Relaxed structures: Ca2AlSi3

In Ca2AlSi3, every Ca atom was replaced by Y or Ba. Each began in the structure of Ca2AlSi3, and the atoms and the lattice relaxed within its symmetry.

Ca2AlSi3 (Imm2), relaxed in PBEsol (our DFT code):
{"group": "Imm2", "cell": {"a": 4.136, "b": 4.216, "c": 14.143}, "sites": [["Al", "2a", 0, 0, 0.4108], ["Ca", "2a", 0, 0, 0.0005], ["Ca", "2b", 0, 0.5, 0.7393], ["Si", "2a", 0, 0, 0.5802], ["Si", "2b", 0, 0.5, 0.1622], ["Si", "2b", 0, 0.5, 0.3253]]}

Ca2AlSi3 (Imm2), relaxed in BEEF-vdW (VASP):
{"group": "Imm2", "cell": {"a": 4.206, "b": 4.261, "c": 14.212}, "sites": [["Al", "2a", 0, 0, 0.4109], ["Ca", "2a", 0, 0, 0.0003], ["Ca", "2b", 0, 0.5, 0.7394], ["Si", "2a", 0, 0, 0.5806], ["Si", "2b", 0, 0.5, 0.162], ["Si", "2b", 0, 0.5, 0.3252]]}

Ca2AlSi3 (Imm2), relaxed in optB88-vdW (CP2K):
{"group": "Imm2", "cell": {"a": 4.229, "b": 4.237, "c": 14.171}, "sites": [["Al", "2a", 0, 0, 0.4112], ["Ca", "2a", 0, 0, 0.0006], ["Ca", "2b", 0, 0.5, 0.7393], ["Si", "2a", 0, 0, 0.5804], ["Si", "2b", 0, 0.5, 0.1617], ["Si", "2b", 0, 0.5, 0.3252]]}

Y2AlSi3 (Imm2), relaxed in PBEsol (our DFT code):
{"group": "Imm2", "cell": {"a": 4.049, "b": 4.067, "c": 14.076}, "sites": [["Al", "2a", 0, 0, 0.5882], ["Si", "2a", 0, 0, 0.4196], ["Si", "2b", 0, 0.5, 0.1759], ["Si", "2b", 0, 0.5, 0.3402], ["Y", "2a", 0, 0, 0.9977], ["Y", "2b", 0, 0.5, 0.7601]]}

Y2AlSi3 (Imm2), relaxed in BEEF-vdW (VASP):
{"group": "Imm2", "cell": {"a": 4.085, "b": 4.118, "c": 14.065}, "sites": [["Al", "2a", 0, 0, 0.5882], ["Si", "2a", 0, 0, 0.4189], ["Si", "2b", 0, 0.5, 0.1757], ["Si", "2b", 0, 0.5, 0.3406], ["Y", "2a", 0, 0, 0.9984], ["Y", "2b", 0, 0.5, 0.7598]]}

Y2AlSi3 (Imm2), relaxed in optB88-vdW (CP2K):
{"group": "Imm2", "cell": {"a": 4.098, "b": 4.168, "c": 13.983}, "sites": [["Al", "2a", 0, 0, 0.5882], ["Si", "2a", 0, 0, 0.4186], ["Si", "2b", 0, 0.5, 0.1753], ["Si", "2b", 0, 0.5, 0.3411], ["Y", "2a", 0, 0, 0.9985], ["Y", "2b", 0, 0.5, 0.7598]]}

Ba2AlSi3 (Imm2), relaxed in PBEsol (our DFT code):
{"group": "Imm2", "cell": {"a": 4.41, "b": 4.685, "c": 14.593}, "sites": [["Al", "2a", 0, 0, 0.4099], ["Ba", "2a", 0, 0, 0.9994], ["Ba", "2b", 0, 0.5, 0.7385], ["Si", "2a", 0, 0, 0.5804], ["Si", "2b", 0, 0.5, 0.1643], ["Si", "2b", 0, 0.5, 0.3259]]}

Ba2AlSi3 (Imm2), relaxed in BEEF-vdW (VASP):
{"group": "Imm2", "cell": {"a": 4.598, "b": 4.683, "c": 14.706}, "sites": [["Al", "2a", 0, 0, 0.4112], ["Ba", "2a", 0, 0, 0.9984], ["Ba", "2b", 0, 0.5, 0.7401], ["Si", "2a", 0, 0, 0.5812], ["Si", "2b", 0, 0.5, 0.1629], ["Si", "2b", 0, 0.5, 0.3246]]}

Ba2AlSi3 (Imm2), relaxed in optB88-vdW (CP2K):
{"group": "Imm2", "cell": {"a": 4.649, "b": 4.703, "c": 14.745}, "sites": [["Al", "2a", 0, 0, 0.5882], ["Ba", "2a", 0, 0, 0.0022], ["Ba", "2b", 0, 0.5, 0.759], ["Si", "2a", 0, 0, 0.4194], ["Si", "2b", 0, 0.5, 0.1755], ["Si", "2b", 0, 0.5, 0.3373]]}

Ba2AlSi3 (Imm2), held on the lattice of Ca2AlSi3, relaxed in r2SCAN (our DFT code):
{"group": "Imm2", "cell": {"a": 4.188, "b": 4.256, "c": 14.172}, "sites": [["Al", "2a", 0, 0, 0.4103], ["Ba", "2a", 0, 0, 0.9982], ["Ba", "2b", 0, 0.5, 0.7413], ["Si", "2a", 0, 0, 0.5798], ["Si", "2b", 0, 0.5, 0.1634], ["Si", "2b", 0, 0.5, 0.3254]]}

Ba2AlSi3 (Imm2), held on the lattice of Ca2AlSi3, relaxed in PBEsol (our DFT code):
{"group": "Imm2", "cell": {"a": 4.136, "b": 4.216, "c": 14.144}, "sites": [["Al", "2a", 0, 0, 0.4103], ["Ba", "2a", 0, 0, 0.9978], ["Ba", "2b", 0, 0.5, 0.7415], ["Si", "2a", 0, 0, 0.5801], ["Si", "2b", 0, 0.5, 0.1631], ["Si", "2b", 0, 0.5, 0.3255]]}

Ba2AlSi3 (Imm2), held on the lattice of Ca2AlSi3, relaxed in BEEF-vdW (VASP):
{"group": "Imm2", "cell": {"a": 4.206, "b": 4.261, "c": 14.212}, "sites": [["Al", "2a", 0, 0, 0.4104], ["Ba", "2a", 0, 0, 0.9979], ["Ba", "2b", 0, 0.5, 0.7415], ["Si", "2a", 0, 0, 0.58], ["Si", "2b", 0, 0.5, 0.1633], ["Si", "2b", 0, 0.5, 0.3254]]}

Ba2AlSi3 (Imm2), held on the lattice of Ca2AlSi3, relaxed in optB88-vdW (CP2K):
{"group": "Imm2", "cell": {"a": 4.229, "b": 4.237, "c": 14.171}, "sites": [["Al", "2a", 0, 0, 0.4107], ["Ba", "2a", 0, 0, 0.9973], ["Ba", "2b", 0, 0.5, 0.7422], ["Si", "2a", 0, 0, 0.5795], ["Si", "2b", 0, 0.5, 0.1632], ["Si", "2b", 0, 0.5, 0.3256]]}
